Relaxed structures: Zr

Films of Zr with (10-10) faces were cut to different thicknesses. Each has the bulk's composition, and bare surfaces. The in-plane lattice was held at the bulk's, and all atoms relaxed.

The (10-10) surface of Zr (P63/mmc), 16.5 Å film, relaxed in PBEsol (GPAW):
12
Lattice="3.1779 0 0 0 5.116 0 0 0 27.6781" pbc="T T F"
Zr 1.589 3.837 6.597
Zr 0 1.279 7.456
Zr 0 3.837 9.207
Zr 1.589 1.279 10.179
Zr 1.589 3.837 11.976
Zr 0 1.279 12.929
Zr 0 3.837 14.749
Zr 1.589 1.279 15.702
Zr 1.589 3.837 17.499
Zr 0 1.279 18.471
Zr 0 3.837 20.222
Zr 1.589 1.279 21.081
